Cubic Sc6LuGaO from first principles

Sc6LuGaO was derived from Y6In2O (Fm-3m) by replacing In by Ga, then replacing 50% of the Ga by Lu in an ordered pattern, then replacing Y by Sc.

Structure relaxed by r2SCAN in the program VASP. Also run on that structure: the hybrid HSE06 (VASP). Relaxed separately: PBEsol (VASP) and the machine-learned potential SevenNet-0.

Computing times, on virtual CPUs of a shared Intel Xeon server
Method | k-points | One run
r2SCAN (VASP) | 6×6×6 | 3.6 min on 2 CPUs
PBEsol (VASP) | 6×6×6 | 48 s on 4 CPUs
LAK (VASP) | 6×6×6 | 8.3 min on 1 CPU
rMS-RPBEl (VASP) | 6×6×6 | 2.6 min on 2 CPUs
HSE06 (VASP) | 6×6×6 | 29 min on 16 CPUs
SevenNet-0 | n/a | under 1 s on 1 CPU
One run is the wall time to compute the 9-atom cell from scratch, at fixed geometry with those k-points, plus any analysis of its bands, orbitals and charges, which differs between methods. HSE06 (VASP) takes its exact exchange from every second k-point along each axis.

HSE06 tends to make a metal's bands too wide and its moments too large, so a GGA is often nearer to measurement. The density of states is a broadened average over interpolated bands, and can be 20% or more from the value at the Fermi level itself.

The crystal is cubic (F-43m). Its primitive cell in POSCAR format:
Sc6LuGaO
1.0
0 4.5504 4.5504
4.5504 0 4.5504
4.5504 4.5504 0
O Sc Lu Ga
1 6 1 1
Direct
0 0 0
0.7554 0.2446 0.2446
0.2446 0.7554 0.7554
0.2446 0.7554 0.2446
0.7554 0.2446 0.7554
0.2446 0.2446 0.7554
0.7554 0.7554 0.2446
0.25 0.25 0.25
0.75 0.75 0.75

At 0 K, SevenNet-0 finds it unstable, with imaginary vibration at the zone centre (down to 314i cm⁻¹).

Formation energy (eV/atom): r2SCAN gives −0.780, PBEsol gives −0.760, SevenNet-0 gives −0.711
Volume per atom (Å³): r2SCAN gives 20.94, PBEsol gives 20.11, SevenNet-0 gives 19.72
Density of states at E_F (states/eV per atom): r2SCAN gives 0.62, HSE06 gives 0.30, PBEsol gives 0.90

It has no band gap in r2SCAN, and the states at the Fermi level are mainly Sc d. It has none in HSE06 either.